Relaxed structures: HfSnS2Te2

One point defect at a time was put into HfSnS2Te2: S vacancy (site 1 of 4); Te vacancy (site 2 of 4). The perfect cell has 36 atoms. Its lattice was held, and the atoms relaxed.

HfSnS2Te2 (P3m1), relaxed in r2SCAN+D3(BJ):
{"group": "P3m1", "cell": {"a": 3.827, "c": 25.515}, "sites": [["Hf", "1a", 0, 0, 0.2645], ["Hf", "1a", 0, 0, 0.7352], ["S", "1b", "1/3", "2/3", 0.5656], ["S", "1b", "1/3", "2/3", 0.7883], ["S", "1c", "2/3", "1/3", 0.4553], ["S", "1c", "2/3", "1/3", 0.6828], ["Sn", "1a", 0, 0, 0.5106], ["Sn", "1a", 0, 0, 0.9896], ["Te", "1b", "1/3", "2/3", 0.0627], ["Te", "1b", "1/3", "2/3", 0.3352], ["Te", "1c", "2/3", "1/3", 0.1935], ["Te", "1c", "2/3", "1/3", 0.9168]]}

A neutral S vacancy (site 1 of 4) in HfSnS2Te2 (P3m1), 36-atom cell, relaxed in r2SCAN+D3(BJ):
{"group": "P31m", "cell": {"a": 6.629, "c": 25.515}, "sites": [["Hf", "3c", 0, 0.3333, 0.7355], ["Hf", "3c", 0, 0.3953, 0.2694], ["S", "1a", 0, 0, 0.4324], ["S", "2b", "1/3", "2/3", 0.2105], ["S", "2b", "1/3", "2/3", 0.4316], ["S", "3c", 0, 0.6662, 0.5425], ["S", "3c", 0, 0.7123, 0.3139], ["Sn", "3c", 0, 0.3332, 0.0122], ["Sn", "3c", 0, 0.3335, 0.4873], ["Te", "1a", 0, 0, 0.6647], ["Te", "1a", 0, 0, 0.9394], ["Te", "2b", "1/3", "2/3", 0.6647], ["Te", "2b", "1/3", "2/3", 0.9393], ["Te", "3c", 0, 0.6666, 0.8065], ["Te", "3c", 0, 0.6677, 0.0855]]}

A neutral S vacancy (site 1 of 4) in HfSnS2Te2 (P3m1), 36-atom cell, relaxed in rVV10:
{"group": "P31m", "cell": {"a": 6.699, "c": 25.578}, "sites": [["Hf", "3c", 0, 0.3333, 0.7328], ["Hf", "3c", 0, 0.3943, 0.2703], ["S", "1a", 0, 0, 0.4303], ["S", "2b", "1/3", "2/3", 0.2112], ["S", "2b", "1/3", "2/3", 0.4294], ["S", "3c", 0, 0.6663, 0.544], ["S", "3c", 0, 0.7108, 0.3157], ["Sn", "3c", 0, 0.3337, 0.4869], ["Sn", "3c", 0, 0.3352, 0.0142], ["Te", "1a", 0, 0, 0.6608], ["Te", "1a", 0, 0, 0.9362], ["Te", "2b", "1/3", "2/3", 0.6609], ["Te", "2b", "1/3", "2/3", 0.9346], ["Te", "3c", 0, 0.6667, 0.8052], ["Te", "3c", 0, 0.6706, 0.0935]]}

A neutral Te vacancy (site 2 of 4) in HfSnS2Te2 (P3m1), 36-atom cell, relaxed in r2SCAN+D3(BJ):
{"group": "P31m", "cell": {"a": 6.629, "c": 25.515}, "sites": [["Hf", "3c", 0, 0.3334, 0.2642], ["Hf", "3c", 0, 0.3762, 0.7391], ["S", "1a", 0, 0, 0.2111], ["S", "1a", 0, 0, 0.4344], ["S", "2b", "1/3", "2/3", 0.2111], ["S", "2b", "1/3", "2/3", 0.4348], ["S", "3c", 0, 0.6666, 0.3167], ["S", "3c", 0, 0.6684, 0.5452], ["Sn", "3c", 0, 0.3329, 0.4896], ["Sn", "3c", 0, 0.3342, 0.0101], ["Te", "1a", 0, 0, 0.9378], ["Te", "2b", "1/3", "2/3", 0.6634], ["Te", "2b", "1/3", "2/3", 0.9368], ["Te", "3c", 0, 0.6671, 0.0823], ["Te", "3c", 0, 0.6875, 0.8073]]}

A neutral Te vacancy (site 2 of 4) in HfSnS2Te2 (P3m1), 36-atom cell, relaxed in rVV10:
{"group": "P31m", "cell": {"a": 6.699, "c": 25.578}, "sites": [["Hf", "3c", 0, 0.3334, 0.2676], ["Hf", "3c", 0, 0.376, 0.7343], ["S", "1a", 0, 0, 0.2139], ["S", "1a", 0, 0, 0.4327], ["S", "2b", "1/3", "2/3", 0.2139], ["S", "2b", "1/3", "2/3", 0.4332], ["S", "3c", 0, 0.6666, 0.3205], ["S", "3c", 0, 0.6694, 0.5471], ["Sn", "3c", 0, 0.3328, 0.4895], ["Sn", "3c", 0, 0.3341, 0.0109], ["Te", "1a", 0, 0, 0.9318], ["Te", "2b", "1/3", "2/3", 0.6578], ["Te", "2b", "1/3", "2/3", 0.9307], ["Te", "3c", 0, 0.667, 0.0892], ["Te", "3c", 0, 0.6873, 0.8039]]}
